AlCoPtNi (Pmm2)

This crystal was modelled from FeCoPtNi (Pmm2; itself made from NiFe by substitution) by replacing Fe by Al.

Method
We optimised the atoms and lattice with plane-wave PBEsol in VASP, keeping the symmetry. For comparison we relaxed it with the machine-learned potential PET-OMat-S.

Computing times, on virtual CPUs of a shared server
Method | k-points | One run
PBEsol (VASP) | 13×10×7 | 3 min on 1 CPU
PET-OMat-S | n/a | under 1 s on 1 CPU
One run is the wall time to compute the 4-atom cell from scratch, at fixed geometry with those k-points, plus any analysis of its bands, orbitals and charges, which differs between methods.

The density of states is a broadened average over interpolated bands, and can be 20% or more from the value at the Fermi level itself. The Fermi velocity is from interpolated bands, which at times puts it 10 to 20% too low. Bulk AlCoPtNi was computed with parallel spins. At its relaxed geometry under PBEsol, the lower of two antiparallel starts ends about 20 meV per magnetic atom higher, and no other order was tried.

Properties
Property | PBEsol | PET-OMat-S
Formation energy (eV/atom) | −0.356 | −0.350
Spin moment per atom (μB) | 0.38 | n/a
Volume per atom (Å³) | 12.29 | 12.72
Bulk modulus (GPa) | n/a | 180
Density of states at E_F (states/eV per atom) | 1.01 | n/a
Mean Fermi velocity (10⁵ m/s) | 2.3 | n/a

It has no band gap in PBEsol, and the states at the Fermi level are mainly Co d and Ni d.

Stability
At 0 K, PET-OMat-S finds no imaginary vibration in a supercell of 64 atoms.

Structure
data_AlCoPtNi
_symmetry_space_group_name_H-M 'Pmm2'
_symmetry_Int_Tables_number 25
_cell_length_a 2.668
_cell_length_b 3.549
_cell_length_c 5.193
_cell_angle_alpha 90
_cell_angle_beta 90
_cell_angle_gamma 90
loop_
_atom_site_label
_atom_site_fract_x
_atom_site_fract_y
_atom_site_fract_z
Al1 0 0 0.495
Co1 0.5 0.5 0.7476
Ni1 0.5 0.5 0.2623
Pt1 0 0 0.9952